Relaxed structures: KCaCO3F

Films of KCaCO3F with (11-20) faces were cut to different thicknesses. Each has the bulk's composition, and bare surfaces. The in-plane lattice was held at the bulk's, and all atoms relaxed.

KCaCO3F (P-6m2), relaxed in PBE (VASP):
{"group": "P-6m2", "cell": {"a": 5.165, "c": 4.509}, "sites": [["C", "1f", "2/3", "1/3", 0.5], ["Ca", "1d", "1/3", "2/3", 0.5], ["F", "1c", "1/3", "2/3", 0], ["K", "1a", 0, 0, 0], ["O", "3k", 0.3763, 0.1882, 0.5]]}

The (11-20) surface of KCaCO3F (P-6m2), 5.2 Å film, relaxed in PBE (VASP):
14
Lattice="4.5087 0 0 0 8.9459 0 0 0 17.8317" pbc="T T F"
O 2.254 8.187 6.674
K 0 4.538 7.467
F 0 1.715 7.599
O 2.254 6.134 7.659
C 2.254 7.438 7.702
Ca 2.254 1.255 7.858
O 2.254 3.534 8.912
O 2.254 8.007 8.92
Ca 2.254 5.728 9.974
C 2.254 2.965 10.13
O 2.254 1.661 10.173
F 0 6.188 10.232
K 0 0.065 10.365
O 2.254 3.714 11.157

The (11-20) surface of KCaCO3F (P-6m2), 7.7 Å film, relaxed in PBE (VASP):
21
Lattice="4.5087 0 0 0 8.9459 0 0 0 20.4142" pbc="T T F"
O 2.254 8.18 6.566
K 0 4.63 7.639
O 2.254 6.144 7.623
C 2.254 7.439 7.604
F 0 1.725 7.66
Ca 2.254 1.234 7.818
O 2.254 8.047 8.804
O 2.254 3.605 9.077
O 2.254 1.658 10.207
C 2.254 2.97 10.207
F 0 5.908 10.207
Ca 2.254 5.999 10.207
K 0 8.806 10.207
O 2.254 3.605 11.338
O 2.254 8.047 11.61
Ca 2.254 1.234 12.596
F 0 1.725 12.754
K 0 4.63 12.775
O 2.254 6.144 12.792
C 2.254 7.439 12.81
O 2.254 8.18 13.848

The (11-20) surface of KCaCO3F (P-6m2), 10.3 Å film, relaxed in PBE (VASP):
28
Lattice="4.5087 0 0 0 8.9459 0 0 0 22.9967" pbc="T T F"
O 2.254 8.153 6.615
F 0 1.705 7.632
K 0 4.612 7.588
O 2.254 6.138 7.699
C 2.254 7.435 7.666
Ca 2.254 1.226 7.822
O 2.254 3.534 8.925
O 2.254 8.056 8.86
C 2.254 2.976 10.097
O 2.254 1.676 10.206
F 0 5.961 10.243
Ca 2.254 6.007 10.186
K 0 8.897 10.348
O 2.254 3.699 11.175
O 2.254 8.172 11.822
K 0 4.424 12.648
F 0 1.488 12.753
Ca 2.254 1.534 12.811
O 2.254 6.149 12.791
C 2.254 7.449 12.899
O 2.254 3.583 14.137
O 2.254 8.007 14.072
Ca 2.254 5.699 15.175
O 2.254 1.665 15.298
C 2.254 2.962 15.331
K 0 0.139 15.409
F 0 6.178 15.365
O 2.254 3.68 16.382

The (11-20) surface of KCaCO3F (P-6m2), 12.9 Å film, relaxed in PBE (VASP):
35
Lattice="4.5087 0 0 0 8.9459 0 0 0 25.5792" pbc="T T F"
O 2.254 8.172 6.582
K 0 4.621 7.597
O 2.254 6.143 7.646
C 2.254 7.44 7.625
F 0 1.719 7.651
Ca 2.254 1.231 7.825
O 2.254 8.048 8.823
O 2.254 3.573 9
O 2.254 1.671 10.216
C 2.254 2.975 10.154
F 0 5.937 10.214
Ca 2.254 5.982 10.163
K 0 8.877 10.287
O 2.254 3.658 11.257
O 2.254 8.109 11.668
F 0 1.497 12.79
Ca 2.254 1.506 12.79
K 0 4.501 12.79
O 2.254 6.158 12.79
C 2.254 7.453 12.79
O 2.254 8.109 13.911
O 2.254 3.658 14.322
K 0 8.877 15.292
O 2.254 1.671 15.363
C 2.254 2.975 15.426
F 0 5.937 15.365
Ca 2.254 5.982 15.416
O 2.254 3.573 16.579
O 2.254 8.048 16.756
Ca 2.254 1.231 17.754
F 0 1.719 17.928
O 2.254 6.143 17.934
K 0 4.621 17.982
C 2.254 7.44 17.955
O 2.254 8.172 18.997
